Relaxed structures: MgZnSSe

In MgZnSSe, every Mg atom was replaced by Ca or Hg. Each began in the structure of MgZnSSe, and the atoms and the lattice relaxed within its symmetry.

MgZnSSe (Pmm2), relaxed in LDA (VASP):
{"group": "Pmm2", "cell": {"a": 3.919, "b": 3.963, "c": 5.622}, "sites": [["Mg", "1d", 0.5, 0.5, 0.5149], ["S", "1c", 0.5, 0, 0.763], ["Se", "1b", 0, 0.5, 0.2339], ["Zn", "1a", 0, 0, 0.9882]]}

MgZnSSe (Pmm2), relaxed in r2SCAN+D4 (VASP):
{"group": "Pmm2", "cell": {"a": 3.965, "b": 4.001, "c": 5.664}, "sites": [["Mg", "1d", 0.5, 0.5, 0.5145], ["S", "1c", 0.5, 0, 0.7605], ["Se", "1b", 0, 0.5, 0.2366], ["Zn", "1a", 0, 0, 0.9884]]}

MgZnSSe (Pmm2), relaxed in mBEEF (VASP):
{"group": "Pmm2", "cell": {"a": 4.047, "b": 4.064, "c": 5.623}, "sites": [["Mg", "1d", 0.5, 0.5, 0.5145], ["S", "1c", 0.5, 0, 0.7584], ["Se", "1b", 0, 0.5, 0.2392], ["Zn", "1a", 0, 0, 0.9879]]}

MgZnSSe (Pmm2), relaxed in PBEsol+D3(BJ) (SIESTA):
{"group": "Pmm2", "cell": {"a": 3.94, "b": 4.0, "c": 5.584}, "sites": [["Mg", "1d", 0.5, 0.5, 0.5153], ["S", "1c", 0.5, 0, 0.7639], ["Se", "1b", 0, 0.5, 0.2334], ["Zn", "1a", 0, 0, 0.9874]]}

CaZnSSe (Pmm2), relaxed in PBEsol (our DFT code):
{"group": "Pmm2", "cell": {"a": 4.057, "b": 4.174, "c": 6.129}, "sites": [["Ca", "1d", 0.5, 0.5, 0.516], ["S", "1c", 0.5, 0, 0.7877], ["Se", "1b", 0, 0.5, 0.2063], ["Zn", "1a", 0, 0, 0.9901]]}

CaZnSSe (Pmm2), relaxed in LDA (VASP):
{"group": "Pmm2", "cell": {"a": 4.002, "b": 4.117, "c": 6.101}, "sites": [["Ca", "1d", 0.5, 0.5, 0.5156], ["S", "1c", 0.5, 0, 0.7881], ["Se", "1b", 0, 0.5, 0.2063], ["Zn", "1a", 0, 0, 0.9899]]}

HgZnSSe (Pmm2), relaxed in r2SCAN (our DFT code):
{"group": "Pmm2", "cell": {"a": 4.034, "b": 4.09, "c": 5.867}, "sites": [["Hg", "1d", 0.5, 0.5, 0.5135], ["S", "1c", 0.5, 0, 0.7774], ["Se", "1b", 0, 0.5, 0.2205], ["Zn", "1a", 0, 0, 0.9886]]}

HgZnSSe (Pmm2), relaxed in LDA (VASP):
{"group": "Pmm2", "cell": {"a": 3.973, "b": 4.031, "c": 5.765}, "sites": [["Hg", "1d", 0.5, 0.5, 0.5143], ["S", "1c", 0.5, 0, 0.7774], ["Se", "1b", 0, 0.5, 0.2201], ["Zn", "1a", 0, 0, 0.9883]]}

HgZnSSe (Pmm2), relaxed in r2SCAN+D4 (VASP):
{"group": "Pmm2", "cell": {"a": 4.023, "b": 4.08, "c": 5.845}, "sites": [["Hg", "1d", 0.5, 0.5, 0.5137], ["S", "1c", 0.5, 0, 0.7779], ["Se", "1b", 0, 0.5, 0.2199], ["Zn", "1a", 0, 0, 0.9885]]}

HgZnSSe (Pmm2), relaxed in PBEsol+D3(BJ) (SIESTA):
{"group": "Pmm2", "cell": {"a": 3.918, "b": 4.053, "c": 5.752}, "sites": [["Hg", "1d", 0.5, 0.5, 0.5198], ["S", "1c", 0.5, 0, 0.7731], ["Se", "1b", 0, 0.5, 0.2196], ["Zn", "1a", 0, 0, 0.9876]]}
